Tetragonal CaCuCN from first principles

CaCuCN was derived from CaNiCN (P4/nmm) by replacing Ni by Cu.

We optimised the atoms and lattice with plane-wave r2SCAN in our DFT code, keeping the symmetry. For comparison we relaxed it with PBEsol (our DFT code) and the machine-learned potential MACE-MPA-0.

Computing times, on virtual CPUs of a shared AMD EPYC server
Method | k-points | One run
r2SCAN (our DFT code) | 11×11×5 | 41 s on 1 CPU
PBEsol (our DFT code) | 11×11×5 | 26 s on 1 CPU
SCAN (VASP) | 11×11×5 | not given
HSE06 (our DFT code) | 9×9×4 | 50 s on 4 CPUs
HISS (our DFT code) | 9×9×4 | 47 s on 4 CPUs
MACE-MPA-0 | n/a | under 1 s on 1 CPU
One run is the wall time to compute the 8-atom cell from scratch, at fixed geometry with those k-points, plus any analysis of its bands, orbitals and charges, which differs between methods.

The formation energy's elemental references include diamond-cubic C. The resistivity is only the part that phonons cause in a perfect, ordered crystal, by the Boltzmann equation with harmonic phonons and no thermal expansion. In tests, half of 74 compounds measured 1.1 to 2 times r2SCAN's value, or 1.2 to 2.1 times PBEsol's, in part from their defects. A quarter measured more, carbides often several times as much, and a few about a third less than was computed. The mean over directions is the inverse of the mean conductivity, and is near a polycrystal's value.

Formation energy (eV/atom): r2SCAN gives −0.379, PBEsol gives −0.350, MACE-MPA-0 gives −0.418
Volume per atom (Å³): r2SCAN gives 11.53, PBEsol gives 11.27, MACE-MPA-0 gives 11.91
Resistivity from phonons at 300 K (mean over directions), in μΩ cm: r2SCAN gives 38.8, PBEsol gives 32.5
Bulk modulus (GPa): PBEsol gives 134, MACE-MPA-0 gives 116

It has no band gap in r2SCAN. It has none in HSE06 or HISS either.

At 0 K, r2SCAN finds no imaginary vibration in a supercell of 256 atoms.

The crystal is tetragonal (P4/nmm). Its primitive cell in POSCAR format:
CaCuCN
1.0
3.5051 0 0
0 3.5051 0
0 0 7.5103
C N Ca Cu
2 2 2 2
Direct
0.5 0 0.8292
0 0.5 0.1708
0.5 0 0.6532
0 0.5 0.3468
0.5 0 0.3365
0 0.5 0.6635
0 0 0
0.5 0.5 0